Relaxed structures: Cs2NbCl4I2

Films of Cs2NbCl4I2 with (100) faces were cut to different thicknesses. Each has the bulk's composition, and bare surfaces. Indices refer to the conventional cell of the ordered crystal (I4/mmm). The in-plane lattice was held at the bulk's, and all atoms relaxed.

The (100) surface of Cs2NbCl4I2 (I4/mmm), 3.9 Å film, relaxed in r2SCAN:
9
Lattice="7.8705 0 0 0 10.426 0 0 0 16.3958" pbc="T T F"
Cl 2.204 5.213 6.504
Cl 5.667 5.213 6.504
I 3.935 2.373 8.198
Cs 0 3.027 8.198
Nb 3.935 5.213 8.198
Cs 0 7.399 8.198
I 3.935 8.053 8.198
Cl 2.204 5.213 9.892
Cl 5.667 5.213 9.892

The (100) surface of Cs2NbCl4I2 (I4/mmm), 3.9 Å film, relaxed in PBEsol:
9
Lattice="7.7107 0 0 0 10.227 0 0 0 16.3958" pbc="T T F"
Cl 2.132 5.113 6.518
Cl 5.578 5.113 6.518
I 3.855 2.307 8.198
Cs 0 2.971 8.198
Nb 3.855 5.113 8.198
Cs 0 7.256 8.198
I 3.855 7.92 8.198
Cl 2.132 5.113 9.878
Cl 5.578 5.113 9.878

The (100) surface of Cs2NbCl4I2 (I4/mmm), 7.7 Å film, relaxed in r2SCAN:
18
Lattice="7.8705 0 0 0 10.426 0 0 0 20.2507" pbc="T T F"
Cl 2.106 5.213 6.544
Cl 5.765 5.213 6.544
I 3.935 2.383 7.99
I 3.935 8.043 7.99
Nb 3.935 5.213 8.068
Cs 0 2.805 8.41
Cs 0 7.621 8.41
Cl 2.296 5.213 9.908
Cl 5.575 5.213 9.908
Cl 1.64 0 10.343
Cl 6.231 0 10.343
Cs 3.935 2.408 11.841
Cs 3.935 8.018 11.841
Nb 0 0 12.182
I 0 2.83 12.261
I 0 7.596 12.261
Cl 1.83 0 13.707
Cl 6.041 0 13.707

The (100) surface of Cs2NbCl4I2 (I4/mmm), 7.7 Å film, relaxed in PBEsol:
18
Lattice="7.7107 0 0 0 10.227 0 0 0 20.2507" pbc="T T F"
Cl 2.034 5.113 6.62
Cl 5.677 5.113 6.62
I 3.855 2.318 8.039
I 3.855 7.909 8.039
Nb 3.855 5.113 8.138
Cs 0 2.76 8.443
Cs 0 7.467 8.443
Cl 2.235 5.113 9.965
Cl 5.476 5.113 9.965
Cl 1.621 0 10.286
Cl 6.09 0 10.286
Cs 3.855 2.354 11.808
Cs 3.855 7.873 11.808
Nb 0 0 12.113
I 0 2.795 12.211
I 0 7.432 12.211
Cl 1.821 0 13.63
Cl 5.889 0 13.63

The (100) surface of Cs2NbCl4I2 (I4/mmm), 11.6 Å film, relaxed in r2SCAN:
27
Lattice="7.8705 0 0 0 10.426 0 0 0 24.1055" pbc="T T F"
Cl 2.135 5.213 6.474
Cl 5.736 5.213 6.474
I 3.935 2.388 8.019
Nb 3.935 5.213 8.047
I 3.935 8.038 8.019
Cs 0 2.817 8.258
Cs 0 7.609 8.258
Cl 2.277 5.213 9.848
Cl 5.593 5.213 9.848
Cl 1.706 0 10.336
Cl 6.164 0 10.336
Nb 0 0 12.053
Cs 3.935 2.606 12.053
I 0 2.828 12.053
I 0 7.598 12.053
Cs 3.935 7.82 12.053
Cl 1.706 0 13.769
Cl 6.164 0 13.769
Cl 2.277 5.213 14.257
Cl 5.593 5.213 14.257
Cs 0 2.817 15.848
Cs 0 7.609 15.848
I 3.935 2.388 16.086
Nb 3.935 5.213 16.059
I 3.935 8.038 16.086
Cl 2.135 5.213 17.631
Cl 5.736 5.213 17.631

The (100) surface of Cs2NbCl4I2 (I4/mmm), 11.6 Å film, relaxed in PBEsol:
27
Lattice="7.7107 0 0 0 10.227 0 0 0 24.1055" pbc="T T F"
Cl 2.064 5.113 6.577
Cl 5.647 5.113 6.577
I 3.855 2.322 8.108
Nb 3.855 5.113 8.141
I 3.855 7.905 8.108
Cs 0 2.767 8.336
Cs 0 7.46 8.336
Cl 2.212 5.113 9.929
Cl 5.499 5.113 9.929
Cl 1.693 0 10.346
Cl 6.018 0 10.346
Nb 0 0 12.053
Cs 3.855 2.545 12.053
I 0 2.795 12.053
I 0 7.432 12.053
Cs 3.855 7.682 12.053
Cl 1.693 0 13.76
Cl 6.018 0 13.76
Cl 2.212 5.113 14.176
Cl 5.499 5.113 14.176
Cs 0 2.767 15.77
Cs 0 7.46 15.77
I 3.855 2.322 15.998
Nb 3.855 5.113 15.964
I 3.855 7.905 15.998
Cl 2.064 5.113 17.528
Cl 5.647 5.113 17.528

The (100) surface of Cs2NbCl4I2 (I4/mmm), 15.4 Å film, relaxed in r2SCAN:
36
Lattice="7.8705 0 0 0 10.426 0 0 0 27.9603" pbc="T T F"
Cl 2.128 5.213 6.437
Cl 5.743 5.213 6.437
I 3.935 2.388 7.962
Nb 3.935 5.213 7.995
I 3.935 8.038 7.962
Cs 0 2.81 8.257
Cs 0 7.616 8.257
Cl 2.281 5.213 9.808
Cl 5.59 5.213 9.808
Cl 1.693 0 10.29
Cl 6.178 0 10.29
Cs 3.935 2.6 11.948
Cs 3.935 7.825 11.948
Nb 0 0 12.031
I 0 2.822 12.068
I 0 7.604 12.068
Cl 1.723 0 13.713
Cl 6.148 0 13.713
Cl 2.213 5.213 14.247
Cl 5.658 5.213 14.247
I 3.935 2.391 15.893
Nb 3.935 5.213 15.93
I 3.935 8.035 15.893
Cs 0 2.612 16.012
Cs 0 7.813 16.012
Cl 2.242 5.213 17.671
Cl 5.628 5.213 17.671
Cl 1.654 0 18.153
Cl 6.216 0 18.153
Cs 3.935 2.403 19.703
Cs 3.935 8.023 19.703
Nb 0 0 19.965
I 0 2.825 19.999
I 0 7.601 19.999
Cl 1.808 0 21.523
Cl 6.063 0 21.523

The (100) surface of Cs2NbCl4I2 (I4/mmm), 15.4 Å film, relaxed in PBEsol:
36
Lattice="7.7107 0 0 0 10.227 0 0 0 27.9603" pbc="T T F"
Cl 2.057 5.113 6.581
Cl 5.654 5.113 6.581
I 3.855 2.322 8.087
Nb 3.855 5.113 8.131
I 3.855 7.905 8.087
Cs 0 2.761 8.37
Cs 0 7.466 8.37
Cl 2.216 5.113 9.929
Cl 5.495 5.113 9.929
Cl 1.676 0 10.323
Cl 6.034 0 10.323
Cs 3.855 2.544 11.99
Cs 3.855 7.683 11.99
Nb 0 0 12.056
I 0 2.79 12.104
I 0 7.437 12.104
Cl 1.715 0 13.725
Cl 5.995 0 13.725
Cl 2.14 5.113 14.235
Cl 5.571 5.113 14.235
I 3.855 2.323 15.857
Nb 3.855 5.113 15.904
I 3.855 7.904 15.857
Cs 0 2.57 15.97
Cs 0 7.657 15.97
Cl 2.179 5.113 17.638
Cl 5.532 5.113 17.638
Cl 1.639 0 18.031
Cl 6.071 0 18.031
Cs 3.855 2.353 19.59
Cs 3.855 7.874 19.59
Nb 0 0 19.83
I 0 2.792 19.873
I 0 7.435 19.873
Cl 1.799 0 21.38
Cl 5.912 0 21.38
